Magnetic moments of Ca4Cr7O16 (Fmm2)

The starting structure is that of Ca4Al6WO16 (I-43m), with W replaced by Cr, and Al replaced by Cr.

Method
VASP relaxed the atoms and the lattice in PBE+U, with PBE PAW potentials (O, Ca_pv, Cr_pv), a 520 eV cutoff, Gaussian smearing of 0.05 eV, U = 3.7 eV on Cr d and 4×4×4 k-points along the computed cell's own vectors. r2SCAN was run once at that geometry, with no U, from the same starting spins. Its potential for Cr has the 3p shell in the core. The spins are collinear and spin–orbit coupling is left out, so no moment has an orbital part. An atom's moment is the part within a sphere round it, so the atoms' moments needn't add up to the cell's. In a test, such moments on V to Ni lay typically 0.2 to 0.4 μB from measured ordered moments. In a test, a search of spin orders like the one below ended with antiparallel spins for three in four known antiferromagnets, and with parallel ones for seven in eight ferromagnets.

Computing times, on virtual CPUs of a shared server
Method | k-points | Work | Runs | Total CPU time
PBE+U (VASP) | 4×4×4 | 1 cell of 27 atoms, relaxed | 15 | 30 h
r2SCAN (VASP) | 4×4×4 | 1 cell of 27 atoms, fixed geometry | 1 | 3.5 h
A total includes any relaxation, mostly from another method's geometry, and further runs for band edges, spin states, other properties or references, whose cells and meshes can differ.

The atoms moved far, or the cell changed much in shape, as it relaxed. So its bonds may not be those of the starting structure. The PBE+U formation energy is against the pure elements, each relaxed by the same method but with no U on Cr. It includes the fitted corrections of Wang et al. (2021) that the Materials Project uses: −0.687 eV for each O and −1.999 eV for each Cr. In a test on known compounds, such values lay typically 0.05 eV per atom from measured enthalpies, and over 0.18 in one case of ten. It doesn't show whether the crystal is stable against other compounds.

Results
Property | Method and value
Net spin moment of the 27-atom cell | PBE+U gives 0.00 μB, r2SCAN gives 0.00 μB
Formation energy | PBE+U gives −2.332 eV/atom
Volume | PBE+U gives 16.71 Å³ per atom

In PBE+U the state given has antiparallel spins that cancel, and a gap at the computed k-points. Its spins started with sizes of 4 μB on some of the Cr. The crystal was first relaxed from a start with parallel spins, and two other patterns of signs were then tried at that geometry. The lower lay 51 meV per atom of Cr below the first state, so it was relaxed in its turn and is the one given. The first had parallel spins, with a net moment of 18.00 μB for this cell. An order that wasn't tried may lie lower. The relaxation kept the symmetry of the atoms and their starting spins. Any distortions of under 0.02 Å were then averaged out. The crystal started in the space group I-43m and ended in Fmm2. That change may belong to this one state at 0 K, and need not be seen in a sample.

Structure
The crystal is orthorhombic (Fmm2). Its 27-atom cell in JSON:
{"lattice_angstrom": [[-5.1593, 4.6359, 4.636], [5.1593, -4.7161, 4.7161], [5.1593, 4.7161, -4.7161]], "species": ["O", "O", "O", "O", "O", "O", "O", "O", "O", "O", "O", "O", "O", "O", "O", "O", "Ca", "Ca", "Ca", "Ca", "Cr", "Cr", "Cr", "Cr", "Cr", "Cr", "Cr"], "fractional": [[0.6551, 0.3726, 0.3726], [0.7139, 0.7172, 0.3562], [0.7139, 0.3562, 0.7172], [0.6621, 0.0139, 0.288], [0.6621, 0.288, 0.0139], [0.3379, 0.6258, 0.3518], [0.2861, 0.0033, 0.6423], [0.0, 0.6398, 0.2907], [0.0, 0.2907, 0.6398], [0.2861, 0.6423, 0.0033], [0.3379, 0.3518, 0.6258], [0.793, 0.7964, 0.7964], [0.0, 0.9819, 0.1842], [0.207, 0.0034, 0.0034], [0.0, 0.1842, 0.9819], [0.3449, 0.7175, 0.7175], [0.0, 0.0269, 0.4565], [0.0, 0.4565, 0.0269], [0.5375, 0.5267, 0.5267], [0.4625, 0.9892, 0.9892], [0.5, 0.2582, 0.7582], [0.7375, 0.2409, 0.5007], [0.7375, 0.5007, 0.2409], [0.2625, 0.5033, 0.7632], [0.2625, 0.7632, 0.5033], [0.5, 0.7582, 0.2582], [0.0, 0.9911, 0.9911]]}

Spin moments in μB, in the same order of atoms:
PBE+U: 0.00 0.02 −0.02 −0.01 0.01 −0.01 −0.02 0.00 0.00 0.02 0.01 0.00 0.00 0.00 0.00 0.00 0.00 0.00 0.00 0.00 2.85 2.82 −2.82 −2.82 2.82 −2.85 0.00
r2SCAN: 0.00 0.00 0.00 −0.01 0.01 −0.01 0.00 0.00 0.00 0.00 0.01 0.00 0.00 0.00 0.00 0.00 0.00 0.00 0.00 0.00 2.74 2.69 −2.69 −2.69 2.69 −2.74 0.00